Computed properties of Nb2Ru3Mo4 (P-3m1)

This crystal was built from Nb2W3Mo4 (P-3m1) by replacing W by Ru.

Method
We optimised the atoms and lattice with plane-wave r2SCAN in our DFT code, keeping the symmetry. For comparison we relaxed it with the hybrid HSE06 (our DFT code), PBEsol (our DFT code) and the machine-learned potential MACE-MPA-0.

Computing times, on virtual CPUs of a shared AMD EPYC server
Method | k-points | One run
r2SCAN (our DFT code) | 9×9×4 | 56 s on 1 CPU
r2SCAN (VASP) | 9×9×4 | not given
PBEsol (our DFT code) | 9×9×4 | 27 s on 1 CPU
r2SCAN (our DFT code, second run) | 9×9×4 | 40 s on 1 CPU
TM (VASP) | 9×9×4 | not given
HSE06 (our DFT code) | 9×9×4 | 86 s on 8 CPUs
HISS (our DFT code) | 9×9×4 | 88 s on 8 CPUs
MACE-MPA-0 | n/a | under 1 s on 1 CPU
One run is the wall time to compute the 9-atom cell from scratch, at fixed geometry with those k-points, plus any analysis of its bands, orbitals and charges, which differs between methods.

HSE06 tends to make a metal's bands too wide and its moments too large, so a GGA is often nearer to measurement. The density of states is a broadened average over interpolated bands, and can be 20% or more from the value at the Fermi level itself.

Structure
The crystal is trigonal (P-3m1). Its primitive cell in fractional coordinates:
a, b, c = 4.432, 4.432, 8.209 Å; α, β, γ = 90°, 90°, 120°
Nb 0.3333 0.6667 0.2246
Nb 0.6667 0.3333 0.7754
Mo 0 0 0.3449
Mo 0 0 0.6551
Mo 0.3333 0.6667 0.8876
Mo 0.6667 0.3333 0.1124
Ru 0 0 0
Ru 0.3333 0.6667 0.578
Ru 0.6667 0.3333 0.422

Properties
Property | Method and value
Formation energy (eV/atom) | r2SCAN gives 0.079, HSE06 gives 0.071, PBEsol gives 0.092, MACE-MPA-0 gives 0.070
Volume per atom (Å³) | r2SCAN gives 15.52, HSE06 gives 15.32, PBEsol gives 15.20, MACE-MPA-0 gives 15.79
Bulk modulus (GPa) | MACE-MPA-0 gives 265
Density of states at E_F (states/eV per atom) | r2SCAN gives 0.99, HSE06 gives 0.66, PBEsol gives 1.07

It has no band gap in r2SCAN, and the states at the Fermi level are mainly Ru d and Mo d. It has none in HSE06 or HISS either.

Stability
At 0 K, PBEsol finds no imaginary vibration at the zone centre. In r2SCAN it is unstable against its elements.